Relaxed structures: LaSnHfAs3

In LaSnHfAs3, every Sn atom was replaced by Mg or Pb. Each began in the structure of LaSnHfAs3, and the atoms and the lattice relaxed within its symmetry.

LaSnHfAs3 (P21/m), relaxed in PBEsol (VASP):
{"group": "P2_1/m", "cell": {"a": 7.87, "b": 4.001, "c": 9.038, "beta": 104.86}, "sites": [["As", "2e", 0.0903, 0.75, 0.8627], ["As", "2e", 0.3869, 0.25, 0.5297], ["As", "2e", 0.4383, 0.25, 0.1473], ["Hf", "2e", 0.3356, 0.25, 0.8474], ["La", "2e", 0.2182, 0.75, 0.2474], ["Sn", "2e", 0.1394, 0.75, 0.5808]]}

LaSnHfAs3 (P21/m), relaxed in r2SCAN (VASP) (doubtful: this method may have relaxed the cell to another structure than the given one):
{"group": "P2_1/m", "cell": {"a": 7.973, "b": 4.02, "c": 9.544, "beta": 103.84}, "sites": [["As", "2e", 0.0952, 0.75, 0.8375], ["As", "2e", 0.3686, 0.25, 0.5529], ["As", "2e", 0.4184, 0.25, 0.1314], ["Hf", "2e", 0.3463, 0.25, 0.8433], ["La", "2e", 0.226, 0.75, 0.2665], ["Sn", "2e", 0.139, 0.75, 0.5749]]}

LaMgHfAs3 (P21/m), relaxed in r2SCAN (VASP):
{"group": "P2_1/m", "cell": {"a": 7.967, "b": 4.073, "c": 9.13, "beta": 105.96}, "sites": [["As", "2e", 0.0985, 0.75, 0.8788], ["As", "2e", 0.2525, 0.25, 0.5216], ["As", "2e", 0.4551, 0.25, 0.1612], ["Hf", "2e", 0.3268, 0.25, 0.8599], ["La", "2e", 0.2131, 0.75, 0.2434], ["Mg", "2e", 0.1039, 0.75, 0.6009]]}
